Fe2Pt3Pd3 (P-4m2)

This crystal was modelled from Fe2Pt3Ni3 (P-4m2; itself made from Ni3Fe by substitution) by replacing Ni by Pd.

The geometry is from PBE (VASP, 500 eV cutoff) under symmetry constraints. Single-point runs followed with r2SCAN (VASP). Values from the machine-learned potential PET-OMat-S follow a separate relaxation.

Computing times, on virtual CPUs of a shared server
Method | k-points | One run
PBE (VASP) | 9×9×5 | 4.8 min on 2 CPUs
r2SCAN (VASP) | 9×9×5 | 6 min on 6 CPUs
PET-OMat-S | n/a | under 1 s on 1 CPU
One run is the wall time to compute the 8-atom cell from scratch, at fixed geometry with those k-points, plus any analysis of its bands, orbitals and charges, which differs between methods.

The density of states is a broadened average over interpolated bands, and can be 20% or more from the value at the Fermi level itself. Bulk Fe2Pt3Pd3 was computed with parallel spins. At its relaxed geometry under PBE, one antiparallel start ends about 110 meV per magnetic atom higher, and no other order was tried.

The crystal is tetragonal (P-4m2). Its primitive cell in POSCAR format:
Fe2Pt3Pd3
1.0
3.897 0 0
0 3.897 0
0 0 7.7905
Fe Pd Pt
2 3 3
Direct
0 0 0
0 0 0.5
0.5 0.5 0
0 0.5 0.2496
0.5 0 0.7504
0.5 0 0.2497
0.5 0.5 0.5
0 0.5 0.7503

Formation energy (eV/atom): PBE gives −0.151, PET-OMat-S gives −0.166
Spin moment per atom (μB): PBE gives 1.08, r2SCAN gives 1.18
Volume per atom (Å³): PBE gives 14.79, PET-OMat-S gives 14.78
Bulk modulus (GPa): PET-OMat-S gives 172
Density of states at E_F (states/eV per atom): PBE gives 1.04, r2SCAN gives 0.67

It has no band gap in PBE, and the states at the Fermi level are mainly Fe d, Pt d and Pd d. The force field EAM disagrees on the bulk modulus, giving 247 GPa. Local-orbital PBE in the program CP2K has no result, as it failed a test of convergence.

At 0 K, PET-OMat-S finds no imaginary vibration in a supercell of 32 atoms.